Monoclinic Ag2Au4In from first principles

Ag2Au4In was derived from Ag6Al (C2/m) by replacing Al by In, then replacing 66.7% of the Ag by Au in an ordered pattern.

How was it computed?
The geometry is from r2SCAN (our DFT code, 500 eV cutoff) under symmetry constraints. Values from PBEsol (our DFT code) and the machine-learned potential PET-OMAD-S follow a separate relaxation.

Computing times, on virtual CPUs of a shared AMD EPYC server
Method | k-points | One run
r2SCAN (our DFT code) | 10×10×6 | 3.4 min on 1 CPU
PBEsol (our DFT code) | 10×10×6 | 2.1 min on 1 CPU
r2SCAN+SOC (our DFT code) | 10×10×6 | 2 min on 6 CPUs
HISS (our DFT code) | 8×8×5 | 68 s on 8 CPUs
HSE06 (our DFT code) | 8×8×5 | 67 s on 8 CPUs
PET-OMAD-S | n/a | under 1 s on 1 CPU
One run is the wall time to compute the 7-atom cell from scratch, at fixed geometry with those k-points, plus any analysis of its bands, orbitals and charges, which differs between methods.

The density of states is a broadened average over interpolated bands, and can be 20% or more from the value at the Fermi level itself.

Where are the atoms?
data_Ag2Au4In
_symmetry_space_group_name_H-M 'Cm'
_symmetry_Int_Tables_number 8
_cell_length_a 9.306
_cell_length_b 4.107
_cell_length_c 6.639
_cell_angle_alpha 90
_cell_angle_beta 97.74
_cell_angle_gamma 90
loop_
_atom_site_label
_atom_site_fract_x
_atom_site_fract_y
_atom_site_fract_z
In1 0.0043 0 0.997
Ag1 0.851 0 0.5704
Au1 0.1401 0 0.4248
Au2 0.719 0 0.1472
Au3 0.2886 0 0.859
Au4 0.5683 0 0.7075
Ag2 0.4288 0 0.2942

What is known of its stability?
At 0 K, r2SCAN finds no imaginary vibration at the zone centre. Its r2SCAN energy of mixing from Ag6In and Au6In in the C2/m structure is −53 meV/atom.

What does the calculation predict?
Formation energy (eV/atom): r2SCAN gives −0.116, PBEsol gives −0.107, PET-OMAD-S gives −0.098
Volume per atom (Å³): r2SCAN gives 17.96, PBEsol gives 17.41, PET-OMAD-S gives 17.36
Bulk modulus (GPa): PBEsol gives 139, PET-OMAD-S gives 128
Density of states within 0.4 eV of E_F (states/eV per atom): r2SCAN gives 0.27, PBEsol gives 0.28

It has no band gap in r2SCAN. It has none in HISS or HSE06 either. VdW-DF2 in the program VASP disagrees on the volume per atom, giving 21.24 Å³.